HfZrTi2Pd4Cu4Zn4 (I-42m)

This crystal was built from HfTiPd2Cu2Al2 (P-4m2) by replacing 50% of the Hf by Zr in an ordered pattern, then replacing Al by Zn.

How was it computed?
VASP relaxed the cell in r2SCAN, with PBE PAW potentials (Ti_sv, Cu, Zn, Zr_sv, Pd, Hf_pv), a 500 eV cutoff, Gaussian smearing of 0.1 eV. A copy was also relaxed with the machine-learned potential PET-OMat-S.

Computing times, on virtual CPUs of a shared AMD EPYC server
Method | k-points | One run
r2SCAN (VASP) | 6×6×6 | 6.8 min on 16 CPUs
PET-OMat-S | n/a | under 1 s on 1 CPU
One run is the wall time to compute the 16-atom cell from scratch, at fixed geometry with those k-points, plus any analysis of its bands, orbitals and charges, which differs between methods.

A machine-learned potential finds that this structure, once disturbed, distorts and gains at least 12 meV per atom. The density of states is a broadened average over interpolated bands, and can be 20% or more from the value at the Fermi level itself.

Where are the atoms?
Tetragonal, I-42m (No. 121), with a = 6.143 Å, c = 12.527 Å
Zn 4c (0, 1/2, 0), 4e (0, 0, 0.2483)
Ti 4d (0, 1/2, 1/4)
Cu 8i (0.248, 0.248, 0.3674)
Pd 8i (0.253, 0.253, 0.1316)
Zr 2a (0, 0, 0)
Hf 2b (0, 0, 1/2)

What does the calculation predict?
Formation energy (eV/atom): r2SCAN gives −0.398, PET-OMat-S gives −0.380
Volume per atom (Å³): r2SCAN gives 14.77, PET-OMat-S gives 15.12
Density of states within 0.4 eV of E_F (states/eV per atom): r2SCAN gives 0.61

It has no band gap in r2SCAN.

What is known of its stability?
At 0 K, PET-OMat-S finds it unstable, with imaginary vibration at the zone centre (down to 29i cm⁻¹).